Relaxed structures: NiZnGa

In NiZnGa, every Ga atom was replaced by Al, Si or Ge. Each began in the structure of NiZnGa, and the atoms and the lattice relaxed within its symmetry.

NiZnGa (Imma), relaxed in PBEsol:
{"group": "Imma", "cell": {"a": 5.156, "b": 5.848, "c": 5.817}, "sites": [["Ga", "4b", 0, 0, 0.5], ["Ni", "4d", 0.25, 0.25, 0.75], ["Zn", "4a", 0, 0, 0]]}

NiZnGa (Imma), relaxed in HSE06:
{"group": "Imma", "cell": {"a": 5.205, "b": 5.893, "c": 5.876}, "sites": [["Ga", "4b", 0, 0, 0.5], ["Ni", "4d", 0.25, 0.25, 0.75], ["Zn", "4a", 0, 0, 0]]}

NiZnAl (Imma), relaxed in PBEsol:
{"group": "Imma", "cell": {"a": 5.167, "b": 5.876, "c": 5.771}, "sites": [["Al", "4b", 0, 0, 0.5], ["Ni", "4d", 0.25, 0.25, 0.75], ["Zn", "4a", 0, 0, 0]]}

NiZnAl (Imma), relaxed in HSE06:
{"group": "Imma", "cell": {"a": 5.206, "b": 5.888, "c": 5.833}, "sites": [["Al", "4b", 0, 0, 0.5], ["Ni", "4d", 0.25, 0.25, 0.75], ["Zn", "4a", 0, 0, 0]]}

NiZnSi (Imma), unstable to distortion according to a learned potential, relaxed in PBEsol:
{"group": "Imma", "cell": {"a": 5.218, "b": 5.468, "c": 5.756}, "sites": [["Ni", "4d", 0.25, 0.25, 0.75], ["Si", "4b", 0, 0, 0.5], ["Zn", "4a", 0, 0, 0]]}

NiZnSi (Imma), unstable to distortion according to a learned potential, relaxed in HSE06:
{"group": "Imma", "cell": {"a": 5.273, "b": 5.462, "c": 5.791}, "sites": [["Ni", "4d", 0.25, 0.25, 0.75], ["Si", "4b", 0, 0, 0.5], ["Zn", "4a", 0, 0, 0]]}

NiZnGe (Imma), unstable to distortion according to a learned potential, relaxed in PBEsol:
{"group": "Imma", "cell": {"a": 5.276, "b": 5.73, "c": 5.819}, "sites": [["Ge", "4b", 0, 0, 0.5], ["Ni", "4d", 0.25, 0.25, 0.75], ["Zn", "4a", 0, 0, 0]]}

NiZnGe (Imma), unstable to distortion according to a learned potential, relaxed in HSE06:
{"group": "Imma", "cell": {"a": 5.355, "b": 5.695, "c": 5.86}, "sites": [["Ge", "4b", 0, 0, 0.5], ["Ni", "4d", 0.25, 0.25, 0.75], ["Zn", "4a", 0, 0, 0]]}

NiZnSi (Imma), held on the lattice of NiZnGa, spin-polarized, relaxed in r2SCAN:
{"group": "Imma", "cell": {"a": 5.167, "b": 5.864, "c": 5.842}, "sites": [["Ni", "4d", 0.25, 0.25, 0.75], ["Si", "4b", 0, 0, 0.5], ["Zn", "4a", 0, 0, 0]]}

NiZnSi (Imma), held on the lattice of NiZnGa, spin-polarized, relaxed in PBEsol:
{"group": "Imma", "cell": {"a": 5.156, "b": 5.848, "c": 5.817}, "sites": [["Ni", "4d", 0.25, 0.25, 0.75], ["Si", "4b", 0, 0, 0.5], ["Zn", "4a", 0, 0, 0]]}
